Relaxed structures from a DFT study of Cl on O's site in MgO (Fm-3m)

They can include metastable forms, forms that only their symmetry keeps from distorting, and reference structures, such as a clean host or a free molecule. Many lattices were held, and may come from another functional.

A supercell with the defect (1 Cl, 32 Mg and 31 O atoms, charge +1), relaxed in r2SCAN:
64
Lattice="0 8.3859 0 -8.3859 0 0 0 0 8.3859" pbc="T T T"
O -2.098 0.005 0.003
O -2.098 4.191 0.003
O -8.384 6.291 0.003
O -4.198 6.291 0.003
O -4.193 0 2.096
O -0.002 0 2.096
Cl -6.291 2.098 2.096
Mg -4.001 2.098 2.096
O -2.098 2.098 2.097
Mg -0.194 2.098 2.096
O -4.193 4.195 2.096
Mg -2.098 4.23 2.097
O -0.002 4.195 2.096
Mg -6.291 4.387 2.096
O -6.291 6.291 2.097
Mg -4.158 6.291 2.096
O -2.098 6.291 2.096
Mg -0.037 6.291 2.096
Mg -6.29 8.194 2.097
Mg -2.097 8.351 2.097
O -6.291 0 4.194
O -2.098 0.005 4.189
O -4.193 2.098 4.194
Mg -2.098 2.098 4.229
O -0.002 2.098 4.194
O -6.291 4.195 4.194
Mg -4.191 4.197 4.196
O -2.098 4.191 4.189
Mg -0.004 4.197 4.196
O -8.384 6.291 4.189
Mg -6.291 6.29 4.229
O -4.198 6.291 4.189
Mg -2.098 6.291 4.204
Mg -4.191 8.384 4.196
Mg -0.004 8.384 4.196
Mg -6.291 2.097 4.385
O -8.384 0.005 6.289
O -4.198 0.005 6.289
O -6.291 2.098 6.289
Mg -4.158 2.098 6.289
O -2.098 2.098 6.289
Mg -0.037 2.098 6.289
O -8.384 4.191 6.289
Mg -6.29 4.23 6.289
O -4.198 4.191 6.289
Mg -2.098 4.205 6.29
O -6.291 6.291 6.289
Mg -4.183 6.291 6.289
O -2.098 6.291 6.289
Mg -0.012 6.291 6.289
Mg -6.29 8.351 6.29
Mg -2.098 8.376 6.289
Mg -6.291 2.098 8.193
Mg -2.098 2.098 8.35
Mg -6.291 6.291 8.35
O -6.291 0 8.385
O -4.193 2.098 8.385
O -0.002 2.098 8.385
O -6.291 4.195 8.385
Mg -4.191 4.197 8.383
Mg -0.004 4.197 8.383
Mg -2.098 6.29 8.375
Mg -4.191 8.384 8.383
Mg -0.004 8.384 8.383

A supercell with the defect (1 Cl, 108 Mg and 107 O atoms, charge +1), relaxed in r2SCAN:
216
Lattice="0 12.5789 0 -12.5789 0 0 0 0 12.5789" pbc="T T T"
O -6.289 0.002 0.001
O -2.098 0.002 0.001
O -6.289 4.192 0.002
O -2.098 4.192 0.002
O -8.388 6.291 0.002
O -4.193 6.291 -0.001
O 0.001 6.291 0.002
O -8.388 10.482 0.001
O 0.001 10.482 0.001
Cl -10.483 2.097 2.096
Mg -8.169 2.097 2.096
O -6.234 2.097 2.096
Mg -4.193 2.097 2.097
O -2.153 2.097 2.097
Mg -0.218 2.097 2.096
O -8.382 4.198 2.097
Mg -6.264 4.221 2.097
O -4.193 4.202 2.097
Mg -2.123 4.221 2.097
O -0.005 4.198 2.097
Mg -10.483 4.41 2.097
O -10.483 6.346 2.097
Mg -8.358 6.316 2.097
O -6.284 6.295 2.097
Mg -4.193 6.3 2.097
O -2.102 6.295 2.097
Mg -0.028 6.315 2.097
Mg -10.483 8.386 2.096
O -8.377 8.386 2.096
Mg -6.28 8.386 2.096
O -4.193 8.386 2.096
Mg -2.107 8.386 2.096
O -0.01 8.386 2.096
O -10.483 10.427 2.096
Mg -8.358 10.457 2.096
O -6.284 10.477 2.096
Mg -4.193 10.473 2.096
O -2.102 10.477 2.096
Mg -0.028 10.457 2.096
Mg -10.483 12.362 2.096
O -8.382 12.575 2.096
Mg -6.264 12.551 2.096
O -4.193 12.57 2.096
Mg -2.123 12.551 2.096
O -0.005 12.575 2.096
O -6.289 0.002 4.191
O -2.098 0.002 4.191
O -8.382 2.097 4.198
Mg -6.264 2.097 4.221
O -4.193 2.097 4.202
Mg -2.122 2.097 4.221
O -0.005 2.097 4.198
O -10.483 4.198 4.198
Mg -8.381 4.199 4.199
O -6.289 4.192 4.192
Mg -4.193 4.199 4.199
O -2.098 4.192 4.192
Mg -0.006 4.199 4.199
Mg -10.483 6.316 4.221
O -8.388 6.291 4.192
Mg -6.285 6.295 4.2
O -4.193 6.291 4.194
Mg -2.101 6.294 4.2
O 0.001 6.291 4.192
O -10.483 8.386 4.202
Mg -8.381 8.386 4.199
O -6.289 8.386 4.194
Mg -4.193 8.386 4.198
O -2.098 8.386 4.194
Mg -0.006 8.386 4.199
Mg -10.483 10.457 4.221
O -8.388 10.482 4.191
Mg -6.285 10.478 4.199
O -4.193 10.482 4.194
Mg -2.101 10.478 4.199
O 0.001 10.482 4.191
O -10.483 12.575 4.197
Mg -8.381 12.574 4.198
Mg -4.193 12.574 4.198
Mg -0.006 12.574 4.198
Mg -10.483 2.097 4.41
O -8.388 0.002 6.29
O -4.193 -0.001 6.29
O 0.001 0.002 6.29
O -10.483 2.097 6.345
Mg -8.358 2.097 6.315
O -6.284 2.097 6.295
Mg -4.193 2.097 6.3
O -2.102 2.097 6.295
Mg -0.028 2.097 6.316
O -12.578 4.192 6.291
Mg -10.483 4.221 6.316
O -8.388 4.192 6.291
Mg -6.285 4.2 6.294
O -4.193 4.195 6.291
Mg -2.101 4.2 6.294
O -10.483 6.295 6.295
Mg -8.38 6.295 6.294
O -6.29 6.29 6.29
Mg -4.193 6.293 6.292
O -2.097 6.29 6.29
Mg -0.007 6.294 6.294
Mg -10.483 8.386 6.3
O -8.385 8.386 6.29
Mg -6.287 8.386 6.292
O -4.193 8.386 6.29
Mg -2.1 8.386 6.292
O -0.002 8.386 6.29
O -10.483 10.477 6.295
Mg -8.38 10.478 6.294
O -6.29 10.483 6.289
Mg -4.193 10.48 6.292
O -2.097 10.483 6.289
Mg -0.007 10.478 6.294
Mg -10.483 12.551 6.315
Mg -6.285 12.573 6.294
Mg -2.101 12.573 6.294
O -6.289 -0.001 8.386
O -2.098 -0.001 8.386
Mg -10.483 2.097 8.386
O -8.377 2.097 8.386
Mg -6.28 2.097 8.386
O -4.193 2.097 8.386
Mg -2.107 2.097 8.386
O -0.009 2.097 8.386
O -10.483 4.202 8.386
Mg -8.38 4.199 8.386
O -6.289 4.195 8.386
Mg -4.193 4.198 8.386
O -2.098 4.195 8.386
Mg -0.006 4.199 8.386
Mg -10.483 6.3 8.386
O -8.385 6.291 8.386
Mg -6.287 6.293 8.386
O -4.193 6.291 8.386
Mg -2.1 6.293 8.386
O -0.002 6.291 8.386
O -10.483 8.386 8.386
Mg -8.382 8.386 8.386
O -6.289 8.386 8.386
Mg -4.193 8.386 8.386
O -2.098 8.386 8.386
Mg -0.005 8.386 8.386
Mg -10.483 10.473 8.386
O -8.385 10.482 8.386
Mg -6.287 10.48 8.386
O -4.193 10.482 8.386
Mg -2.1 10.48 8.386
O -0.002 10.482 8.386
O -10.483 12.57 8.386
Mg -8.381 12.574 8.386
Mg -4.193 12.575 8.386
Mg -0.006 12.574 8.386
O -10.483 2.097 10.426
O -8.388 0.002 10.481
O -4.193 -0.001 10.481
O 0.001 0.002 10.481
Mg -8.358 2.097 10.457
O -6.284 2.097 10.477
Mg -4.193 2.097 10.472
O -2.102 2.097 10.477
Mg -0.028 2.097 10.456
Mg -10.483 4.221 10.456
O -8.388 4.192 10.482
Mg -6.285 4.2 10.478
O -4.193 4.195 10.482
Mg -2.101 4.2 10.478
O 0.001 4.192 10.481
O -10.483 6.295 10.477
Mg -8.38 6.294 10.478
O -6.29 6.29 10.482
Mg -4.193 6.293 10.48
O -2.097 6.29 10.482
Mg -0.007 6.294 10.478
Mg -10.483 8.386 10.472
O -8.385 8.386 10.481
Mg -6.287 8.386 10.479
O -4.193 8.386 10.481
Mg -2.1 8.386 10.479
O -0.002 8.386 10.481
O -10.483 10.477 10.477
Mg -8.38 10.478 10.478
O -6.29 10.483 10.482
Mg -4.193 10.48 10.479
O -2.097 10.483 10.482
Mg -0.007 10.478 10.478
Mg -10.483 12.551 10.456
Mg -6.285 12.573 10.478
Mg -2.101 12.573 10.478
Mg -10.483 2.097 12.362
O -8.382 2.097 12.574
Mg -6.264 2.097 12.551
O -4.193 2.097 12.57
Mg -2.122 2.097 12.551
O -0.005 2.097 12.574
O -10.483 4.198 12.574
Mg -8.381 4.199 12.573
Mg -4.193 4.199 12.573
Mg -0.006 4.199 12.573
Mg -10.483 6.316 12.551
Mg -6.285 6.294 12.573
Mg -2.101 6.294 12.572
O -10.483 8.386 12.57
Mg -8.381 8.386 12.573
O -6.289 8.386 12.578
Mg -4.193 8.386 12.574
O -2.098 8.386 12.577
Mg -0.006 8.386 12.573
Mg -10.483 10.457 12.551
Mg -6.285 10.478 12.572
O -4.193 10.482 12.577
Mg -2.101 10.478 12.572
O -10.483 12.574 12.574
Mg -8.381 12.574 12.573
Mg -4.193 12.573 12.573
Mg -0.006 12.573 12.573

A supercell with the defect (1 Cl, 32 Mg and 31 O atoms, charge +1), relaxed in HSE06 with r2SCAN's correction to the forces for the k-mesh:
64
Lattice="0 8.3936 0 -8.3936 0 0 0 0 8.3936" pbc="T T T"
O -2.1 0.005 0.003
O -2.1 4.194 0.003
O -8.391 6.296 0.003
O -4.201 6.296 0.003
O -4.197 0 2.098
O -0.002 0 2.098
Cl -6.296 2.1 2.098
Mg -4.003 2.099 2.098
O -2.1 2.099 2.098
Mg -0.196 2.099 2.098
O -4.197 4.199 2.098
Mg -2.1 4.236 2.098
O -0.002 4.199 2.098
Mg -6.296 4.393 2.098
O -6.296 6.297 2.098
Mg -4.16 6.296 2.098
O -2.1 6.296 2.098
Mg -0.039 6.296 2.098
Mg -6.296 8.2 2.098
Mg -2.099 8.357 2.098
O -6.296 0 4.198
O -2.099 0.005 4.193
O -4.197 2.1 4.198
Mg -2.1 2.099 4.234
O -0.002 2.1 4.198
O -6.296 4.199 4.198
Mg -4.195 4.2 4.199
O -2.1 4.194 4.193
Mg -0.004 4.2 4.199
O -8.391 6.296 4.193
Mg -6.296 6.296 4.234
O -4.201 6.296 4.193
Mg -2.1 6.296 4.208
Mg -4.195 8.392 4.199
Mg -0.004 8.392 4.199
Mg -6.296 2.099 4.391
O -8.391 0.005 6.295
O -4.201 0.005 6.295
O -6.296 2.099 6.295
Mg -4.16 2.099 6.295
O -2.1 2.1 6.295
Mg -0.039 2.1 6.295
O -8.391 4.195 6.295
Mg -6.296 4.236 6.295
O -4.201 4.194 6.295
Mg -2.1 4.209 6.295
O -6.296 6.296 6.295
Mg -4.187 6.296 6.295
O -2.1 6.296 6.295
Mg -0.012 6.296 6.295
Mg -6.296 8.357 6.295
Mg -2.1 8.383 6.295
Mg -6.296 2.099 8.199
O -6.296 0 8.392
O -4.197 2.1 8.392
Mg -2.1 2.099 8.356
O -0.002 2.1 8.392
O -6.296 4.199 8.392
Mg -4.195 4.2 8.391
Mg -0.004 4.2 8.391
Mg -6.296 6.296 8.356
Mg -2.1 6.296 8.382
Mg -4.195 8.392 8.391
Mg -0.004 8.392 8.391

A supercell with the defect (1 Cl, 32 Mg and 31 O atoms, charge +1), relaxed in PBEsol with r2SCAN's correction to the forces for the k-mesh:
64
Lattice="0 8.4158 0 -8.4158 0 0 0 0 8.4158" pbc="T T T"
O -6.313 0.001 0
O -2.105 0.005 0.004
O -4.209 2.105 0
O -0.001 2.105 0
O -6.313 4.209 0
O -2.105 4.205 0.004
O -8.413 6.313 0.004
O -4.213 6.313 0.004
O -4.209 0.001 2.104
O -0.001 0.001 2.104
Cl -6.313 2.105 2.104
Mg -4.016 2.105 2.104
O -2.105 2.105 2.104
Mg -0.194 2.105 2.104
O -4.209 4.209 2.104
Mg -2.105 4.246 2.104
O -0.001 4.209 2.104
Mg -6.313 4.403 2.104
O -6.313 6.313 2.104
Mg -4.172 6.313 2.104
O -2.105 6.313 2.104
Mg -0.038 6.313 2.104
Mg -6.313 8.224 2.104
Mg -2.105 8.38 2.104
O -6.313 0.001 4.208
O -2.105 0.005 4.204
O -4.209 2.105 4.208
Mg -2.105 2.105 4.245
O -0.001 2.105 4.208
O -6.313 4.209 4.208
Mg -4.207 4.211 4.21
O -2.105 4.205 4.204
Mg -0.003 4.211 4.21
O -8.413 6.313 4.204
Mg -6.313 6.313 4.245
O -4.213 6.313 4.204
Mg -2.105 6.313 4.219
Mg -4.207 8.415 4.21
Mg -0.003 8.415 4.21
Mg -6.313 2.105 4.401
O -8.413 0.005 6.312
O -4.213 0.005 6.312
O -6.313 2.105 6.312
Mg -4.172 2.105 6.312
O -2.105 2.105 6.312
Mg -0.038 2.105 6.312
O -8.413 4.205 6.312
Mg -6.313 4.246 6.312
O -4.213 4.205 6.312
Mg -2.105 4.22 6.312
O -6.313 6.313 6.312
Mg -4.198 6.313 6.312
O -2.105 6.313 6.312
Mg -0.012 6.313 6.312
Mg -6.313 8.38 6.312
Mg -2.105 8.406 6.312
Mg -6.313 2.105 8.222
Mg -2.105 2.105 8.379
Mg -4.207 4.211 8.414
Mg -0.003 4.211 8.414
Mg -6.313 6.313 8.379
Mg -2.105 6.313 8.405
Mg -4.207 8.415 8.414
Mg -0.003 8.415 8.414
